Relaxed structures: MnNi14Sn

In MnNi14Sn, every Ni atom was replaced by Cu, Pt or Au. Each began in the structure of MnNi14Sn, and the atoms and the lattice relaxed within its symmetry.

MnCu14Sn (P4/mmm), spin-polarized, relaxed in PBEsol:
{"group": "P4/mmm", "cell": {"a": 5.189, "c": 7.192}, "sites": [["Cu", "1b", 0, 0, 0.5], ["Cu", "1d", 0.5, 0.5, 0.5], ["Cu", "2e", 0, 0.5, 0.5], ["Cu", "2f", 0, 0.5, 0], ["Cu", "8r", 0.2451, 0.2451, 0.2613], ["Mn", "1a", 0, 0, 0], ["Sn", "1c", 0.5, 0.5, 0]]}

MnPt14Sn (P4/mmm), spin-polarized, relaxed in PBEsol (doubtful: the k-mesh, or the interpolation on it, may be too coarse):
{"group": "P4/mmm", "cell": {"a": 5.546, "c": 7.891}, "sites": [["Mn", "1a", 0, 0, 0], ["Pt", "1b", 0, 0, 0.5], ["Pt", "1d", 0.5, 0.5, 0.5], ["Pt", "2e", 0, 0.5, 0.5], ["Pt", "2f", 0, 0.5, 0], ["Pt", "8r", 0.2474, 0.2474, 0.2477], ["Sn", "1c", 0.5, 0.5, 0]]}

MnAu14Sn (P4/mmm), spin-polarized, relaxed in PBEsol (doubtful: the k-mesh, or the interpolation on it, may be too coarse):
{"group": "P4/mmm", "cell": {"a": 5.861, "c": 8.012}, "sites": [["Au", "1b", 0, 0, 0.5], ["Au", "1d", 0.5, 0.5, 0.5], ["Au", "2e", 0, 0.5, 0.5], ["Au", "2f", 0, 0.5, 0], ["Au", "8r", 0.2455, 0.2455, 0.2487], ["Mn", "1a", 0, 0, 0], ["Sn", "1c", 0.5, 0.5, 0]]}

MnCu14Sn (P4/mmm), held on the lattice of MnNi14Sn, spin-polarized, relaxed in r2SCAN:
{"group": "P4/mmm", "cell": {"a": 5.029, "c": 7.106}, "sites": [["Cu", "1b", 0, 0, 0.5], ["Cu", "1d", 0.5, 0.5, 0.5], ["Cu", "2e", 0, 0.5, 0.5], ["Cu", "2f", 0, 0.5, 0], ["Cu", "8r", 0.2463, 0.2463, 0.2614], ["Mn", "1a", 0, 0, 0], ["Sn", "1c", 0.5, 0.5, 0]]}

MnCu14Sn (P4/mmm), held on the lattice of MnNi14Sn, spin-polarized, relaxed in PBEsol:
{"group": "P4/mmm", "cell": {"a": 5.004, "c": 7.039}, "sites": [["Cu", "1b", 0, 0, 0.5], ["Cu", "1d", 0.5, 0.5, 0.5], ["Cu", "2e", 0, 0.5, 0.5], ["Cu", "2f", 0, 0.5, 0], ["Cu", "8r", 0.2457, 0.2457, 0.2601], ["Mn", "1a", 0, 0, 0], ["Sn", "1c", 0.5, 0.5, 0]]}
